Tetragonal Hf3NbN4 from first principles

This crystal was modelled from Hf3TiN4 (I4/mmm; itself made from HfN by substitution) by replacing Ti by Nb.

The geometry is from r2SCAN (our DFT code, 500 eV cutoff) under symmetry constraints. Values from PBEsol (our DFT code) and the machine-learned potential PET-OMAD-S follow a separate relaxation.

Computing times, on virtual CPUs of a shared AMD EPYC server
Method | k-points | One run
r2SCAN (our DFT code) | 11×11×11 | 91 s on 1 CPU
r2SCAN (VASP) | 11×11×11 | not given
PBEsol (our DFT code) | 11×11×11 | 45 s on 1 CPU
OFR2 (VASP) | 11×11×11 | not given
r2SCAN+SOC (our DFT code) | 11×11×11 | 86 s on 2 CPUs
HSE06 (our DFT code) | 9×9×9 | 41 s on 8 CPUs
HSE12s (our DFT code) | 9×9×9 | 46 s on 8 CPUs
PET-OMAD-S | n/a | under 1 s on 1 CPU
One run is the wall time to compute the 8-atom cell from scratch, at fixed geometry with those k-points, plus any analysis of its bands, orbitals and charges, which differs between methods.

The density of states is a broadened average over interpolated bands, and can be 20% or more from the value at the Fermi level itself.

The crystal is tetragonal (I4/mmm). Its primitive cell in JSON:
{"lattice_angstrom": [[-2.2501, 2.2501, 4.5003], [2.2501, -2.2501, 4.5003], [2.2501, 2.2501, -4.5003]], "species": ["N", "N", "N", "N", "Nb", "Hf", "Hf", "Hf"], "fractional": [[0.2452, 0.2452, 0.0], [0.7548, 0.7548, 0.0], [0.0, 0.5, 0.5], [0.5, 0.0, 0.5], [0.5, 0.5, 0.0], [0.0, 0.0, 0.0], [0.75, 0.25, 0.5], [0.25, 0.75, 0.5]]}

Property | r2SCAN | PBEsol | PET-OMAD-S
Formation energy (eV/atom) | −1.699 | −1.703 | −1.757
Volume per atom (Å³) | 11.39 | 11.19 | 11.16
Bulk modulus (GPa) | n/a | 294 | 255
Density of states at E_F (states/eV per atom) | 0.37 | 0.37 | n/a
Shear modulus (GPa) | n/a | 164 | 139
Debye temperature from elasticity (K) | n/a | 532 | 490
Highest phonon at Γ (cm⁻¹) | n/a | 548 | 557

It has no band gap in r2SCAN, and the states at the Fermi level are mainly Hf d and Nb d. It has none in HSE06 or HSE12s either.

At 0 K, PET-OMAD-S finds it unstable, with imaginary vibration at the zone centre (down to 45i cm⁻¹).